Relaxed structures: In2PAs

In In2PAs, one In atom in 16 (next to 4 As) was replaced by Zn or Ge. All runs used one cell of 32 atoms, in which the atoms and the lattice relaxed.

In2PAs (Pmn21), relaxed in r2SCAN (our DFT code):
{"group": "Pmn2_1", "cell": {"a": 4.249, "b": 17.067, "c": 5.976}, "sites": [["As", "2a", 0, 0.4349, 0.7496], ["As", "2a", 0, 0.6928, 0.7505], ["In", "2a", 0, 0.0611, 0.0062], ["In", "2a", 0, 0.3057, 0.9928], ["In", "2a", 0, 0.5637, 0.9932], ["In", "2a", 0, 0.819, 0.0067], ["P", "2a", 0, 0.182, 0.7499], ["P", "2a", 0, 0.9398, 0.7511]]}

In2PAs (Pmn21), relaxed in PBEsol (our DFT code):
{"group": "Pmn2_1", "cell": {"a": 4.224, "b": 17.044, "c": 5.96}, "sites": [["As", "2a", 0, 0.4346, 0.7506], ["As", "2a", 0, 0.6932, 0.7514], ["In", "2a", 0, 0.0609, 0.0067], ["In", "2a", 0, 0.305, 0.9916], ["In", "2a", 0, 0.5638, 0.991], ["In", "2a", 0, 0.8196, 0.0069], ["P", "2a", 0, 0.1815, 0.7503], ["P", "2a", 0, 0.94, 0.7514]]}

In2PAs (Pmn21), relaxed in SG4 (VASP):
{"group": "Pmn2_1", "cell": {"a": 4.222, "b": 17.017, "c": 5.941}, "sites": [["As", "2a", 0, 0.4345, 0.7504], ["As", "2a", 0, 0.6933, 0.7513], ["In", "2a", 0, 0.061, 0.0069], ["In", "2a", 0, 0.3049, 0.9917], ["In", "2a", 0, 0.5638, 0.9915], ["In", "2a", 0, 0.8197, 0.0071], ["P", "2a", 0, 0.1813, 0.75], ["P", "2a", 0, 0.9401, 0.7512]]}

Zn substituting for In (next to 4 As) in In2PAs (Pmn21), 1 in 16, relaxed in r2SCAN (our DFT code):
32
Lattice="-4.228 -0.0011 -5.9372 4.228 -0.0011 -5.9372 0 -16.9887 -0.0031" pbc="T T T"
In 0 -11.715 -11.804
Zn 0 -7.41 -11.83
As 0 -9.457 -10.462
As 0 -5.366 -10.458
P 0 -13.873 -10.404
P 0 -1.051 -10.406
In -2.083 -9.51 -8.87
In 2.083 -9.51 -8.87
In -2.083 -5.259 -8.863
In 2.083 -5.259 -8.863
P -2.113 -15.968 -7.437
P 2.113 -15.968 -7.437
As -2.118 -11.736 -7.439
As 2.118 -11.736 -7.439
P -2.116 -3.126 -7.428
P 2.116 -3.126 -7.428
As -2.229 -7.392 -7.331
As 2.229 -7.392 -7.331
In 0 -15.954 -5.975
In 0 -7.411 -5.953
In 0 -3.105 -5.977
In 0 -11.77 -5.897
P 0 -13.889 -4.46
P 0 -1.035 -4.462
As 0 -9.58 -4.448
As 0 -5.244 -4.448
In -2.115 -13.895 -3.007
In 2.115 -13.895 -3.007
In -2.115 -1.061 -3.002
In 2.115 -1.061 -3.002
In 0 -15.952 -0.037
In 0 -3.156 -0.015

Zn substituting for In (next to 4 As) in In2PAs (Pmn21), 1 in 16, relaxed in PBEsol (our DFT code):
32
Lattice="-4.2031 -0.0008 -5.9132 4.2031 -0.0008 -5.9132 0 -16.9251 -0.0021" pbc="T T T"
Zn 0 -7.381 -11.779
In 0 -11.676 -11.749
P 0 -13.825 -10.362
As 0 -9.419 -10.426
As 0 -5.348 -10.422
P 0 -1.045 -10.365
In -2.067 -9.47 -8.831
In 2.067 -9.47 -8.831
In -2.067 -5.234 -8.823
In 2.067 -5.234 -8.823
P -2.1 -15.911 -7.407
P 2.1 -15.911 -7.407
As -2.106 -11.692 -7.412
As 2.106 -11.692 -7.412
P -2.103 -3.11 -7.399
P 2.103 -3.11 -7.399
As -2.224 -7.359 -7.298
As 2.224 -7.359 -7.298
In 0 -15.896 -5.951
In 0 -3.09 -5.952
In 0 -11.73 -5.865
In 0 -7.383 -5.932
P 0 -13.841 -4.441
As 0 -9.544 -4.43
As 0 -5.222 -4.432
P 0 -1.029 -4.444
In -2.103 -13.848 -2.993
In 2.103 -13.848 -2.993
In -2.103 -1.057 -2.992
In 2.103 -1.057 -2.992
In 0 -15.895 -0.037
In 0 -3.141 -0.014

Zn substituting for In (next to 4 As) in In2PAs (Pmn21), 1 in 16, relaxed in SG4 (VASP):
32
Lattice="-4.2006 -0.001 -5.9005 4.2006 -0.001 -5.9005 0 -16.9157 -0.0028" pbc="T T T"
Zn 0 -7.377 -11.75
In 0 -11.676 -11.722
As 0 -9.417 -10.405
As 0 -5.34 -10.401
P 0 -13.822 -10.34
P 0 -1.042 -10.343
In -2.065 -9.467 -8.81
In 2.065 -9.467 -8.81
In -2.065 -5.225 -8.802
In 2.065 -5.225 -8.802
P -2.099 -15.904 -7.391
P 2.099 -15.904 -7.391
As -2.105 -11.69 -7.397
As 2.105 -11.69 -7.397
P -2.102 -3.104 -7.382
P 2.102 -3.104 -7.382
As -2.224 -7.353 -7.283
As 2.224 -7.353 -7.283
In 0 -15.889 -5.941
In 0 -11.73 -5.852
In 0 -7.38 -5.918
In 0 -3.085 -5.941
P 0 -13.839 -4.432
As 0 -9.542 -4.421
As 0 -5.218 -4.422
P 0 -1.028 -4.435
In -2.102 -13.844 -2.989
In 2.102 -13.844 -2.989
In -2.102 -1.055 -2.987
In 2.102 -1.055 -2.987
In 0 -15.886 -0.04
In 0 -3.133 -0.015

Ge substituting for In (next to 4 As) in In2PAs (Pmn21), 1 in 16, spin-polarized, relaxed in r2SCAN (our DFT code):
32
Lattice="-4.2372 0.0001 -5.9612 4.2372 0.0001 -5.9612 0 -17.1116 0.0004" pbc="T T T"
In 0 -11.841 -11.879
Ge 0 -7.46 -11.862
P 0 -13.978 -10.45
As 0 -9.558 -10.463
As 0 -5.358 -10.47
P 0 -1.052 -10.455
In -2.132 -9.622 -8.887
In 2.132 -9.622 -8.887
In -2.132 -5.256 -8.886
In 2.132 -5.256 -8.886
P -2.12 -16.083 -7.469
P 2.12 -16.083 -7.469
As -2.115 -11.843 -7.471
As 2.115 -11.843 -7.471
P -2.114 -3.127 -7.468
P 2.114 -3.127 -7.468
As -2.2 -7.442 -7.367
As 2.2 -7.442 -7.367
In 0 -16.066 -6.007
In 0 -3.087 -6.007
In 0 -11.892 -5.924
In 0 -7.467 -5.884
P 0 -14 -4.478
As 0 -9.678 -4.472
As 0 -5.248 -4.479
P 0 -1.03 -4.485
In -2.122 -14.015 -3.027
In 2.122 -14.015 -3.027
In -2.121 -1.047 -3.024
In 2.121 -1.047 -3.024
In 0 -16.067 -0.035
In 0 -3.131 -0.045

Ge substituting for In (next to 4 As) in In2PAs (Pmn21), 1 in 16, spin-polarized, relaxed in PBEsol (our DFT code):
32
Lattice="-4.2058 -0.0006 -5.9249 4.2058 -0.0006 -5.9249 0 -17.1287 -0.0018" pbc="T T T"
In 0 -11.859 -11.793
Ge 0 -7.466 -11.769
P 0 -14 -10.393
As 0 -9.559 -10.404
As 0 -5.368 -10.409
P 0 -1.049 -10.395
In -2.126 -9.638 -8.825
In 2.126 -9.638 -8.825
In -2.126 -5.252 -8.823
In 2.126 -5.252 -8.823
P -2.106 -16.103 -7.43
P 2.106 -16.103 -7.43
As -2.102 -11.861 -7.436
As 2.102 -11.861 -7.436
P -2.1 -3.126 -7.428
P 2.1 -3.126 -7.428
As -2.2 -7.448 -7.329
As 2.2 -7.448 -7.329
In 0 -16.085 -5.974
In 0 -3.077 -5.974
In 0 -11.92 -5.891
In 0 -7.475 -5.832
P 0 -14.023 -4.458
As 0 -9.7 -4.461
As 0 -5.244 -4.466
P 0 -1.027 -4.463
In -2.106 -14.038 -3.01
In 2.106 -14.038 -3.01
In -2.104 -1.045 -3.005
In 2.104 -1.045 -3.005
In 0 -16.084 -0.034
In 0 -3.126 -0.034
